Relaxed structures: GeSi3

Biaxial strain was applied to GeSi3 in the (001) plane. Positive strain is tensile. Indices refer to the conventional cell of the ordered crystal (Pm). On the cubic axes of the simpler crystal in which Si and Ge aren't told apart, (001) is of the type {111}. The atoms and the rest of the lattice relaxed, so that the only stress is the imposed one.

GeSi3 (Pm), relaxed in PBE (GPAW):
{"group": "Pm", "cell": {"a": 6.781, "b": 3.924, "c": 9.595, "beta": 90.03}, "sites": [["Ge", "1a", 0.0001, 0, 0.4989], ["Ge", "1a", 0.3293, 0, 0.9191], ["Ge", "1a", 0.6706, 0, 0.832], ["Si", "1a", 0.3336, 0, 0.1713], ["Si", "1a", 0.6624, 0, 0.5801], ["Si", "1a", 0.9999, 0, 0.2465], ["Si", "1b", 0.163, 0.5, 0.8321], ["Si", "1b", 0.1702, 0.5, 0.5849], ["Si", "1b", 0.4995, 0.5, 0.4995], ["Si", "1b", 0.5003, 0.5, 0.2509], ["Si", "1b", 0.8337, 0.5, 0.1663], ["Si", "1b", 0.8374, 0.5, 0.9183]]}

GeSi3 (Pm), -1.5% biaxial strain in the (001) plane, relaxed in PBE (GPAW):
{"group": "Pm", "cell": {"a": 6.679, "b": 3.865, "c": 9.655, "beta": 90.02}, "sites": [["Ge", "1a", 0.0002, 0, 0.4978], ["Ge", "1a", 0.3294, 0, 0.9202], ["Ge", "1a", 0.6706, 0, 0.8308], ["Si", "1a", 0.3338, 0, 0.1704], ["Si", "1a", 0.6624, 0, 0.5809], ["Si", "1a", 0.9998, 0, 0.2473], ["Si", "1b", 0.1631, 0.5, 0.8314], ["Si", "1b", 0.1702, 0.5, 0.5859], ["Si", "1b", 0.4995, 0.5, 0.4987], ["Si", "1b", 0.5004, 0.5, 0.2519], ["Si", "1b", 0.8335, 0.5, 0.1654], ["Si", "1b", 0.8373, 0.5, 0.9192]]}

GeSi3 (Pm), -3% biaxial strain in the (001) plane, relaxed in PBE (GPAW):
{"group": "Pm", "cell": {"a": 6.577, "b": 3.806, "c": 9.719, "beta": 90.02}, "sites": [["Ge", "1a", 0.0004, 0, 0.4966], ["Ge", "1a", 0.3295, 0, 0.9213], ["Ge", "1a", 0.6706, 0, 0.8296], ["Si", "1a", 0.334, 0, 0.1694], ["Si", "1a", 0.6625, 0, 0.5818], ["Si", "1a", 0.9997, 0, 0.2482], ["Si", "1b", 0.163, 0.5, 0.8306], ["Si", "1b", 0.1701, 0.5, 0.587], ["Si", "1b", 0.4993, 0.5, 0.4979], ["Si", "1b", 0.5004, 0.5, 0.253], ["Si", "1b", 0.8333, 0.5, 0.1645], ["Si", "1b", 0.8371, 0.5, 0.9202]]}

GeSi3 (Pm), -4.5% biaxial strain in the (001) plane, relaxed in PBE (GPAW):
{"group": "Pm", "cell": {"a": 6.475, "b": 3.747, "c": 9.796, "beta": 90.03}, "sites": [["Ge", "1a", 0.0008, 0, 0.4948], ["Ge", "1a", 0.33, 0, 0.9225], ["Ge", "1a", 0.671, 0, 0.8277], ["Si", "1a", 0.3345, 0, 0.1682], ["Si", "1a", 0.6627, 0, 0.5825], ["Si", "1a", 0.9998, 0, 0.2488], ["Si", "1b", 0.1626, 0.5, 0.8297], ["Si", "1b", 0.1699, 0.5, 0.5886], ["Si", "1b", 0.4988, 0.5, 0.497], ["Si", "1b", 0.5004, 0.5, 0.2546], ["Si", "1b", 0.8326, 0.5, 0.1636], ["Si", "1b", 0.8368, 0.5, 0.9218]]}

GeSi3 (Pm), -4.5% biaxial strain in the (001) plane, other dimensions held, relaxed in PBE (GPAW):
{"group": "Pm", "cell": {"a": 6.475, "b": 3.747, "c": 9.595, "beta": 90.02}, "sites": [["Ge", "1a", 0.0005, 0, 0.4959], ["Ge", "1a", 0.3298, 0, 0.9218], ["Ge", "1a", 0.6708, 0, 0.8288], ["Si", "1a", 0.3344, 0, 0.1691], ["Si", "1a", 0.6624, 0, 0.5819], ["Si", "1a", 0.9997, 0, 0.2483], ["Si", "1b", 0.1629, 0.5, 0.8302], ["Si", "1b", 0.1701, 0.5, 0.5876], ["Si", "1b", 0.499, 0.5, 0.4975], ["Si", "1b", 0.5005, 0.5, 0.2536], ["Si", "1b", 0.8329, 0.5, 0.1643], ["Si", "1b", 0.837, 0.5, 0.921]]}
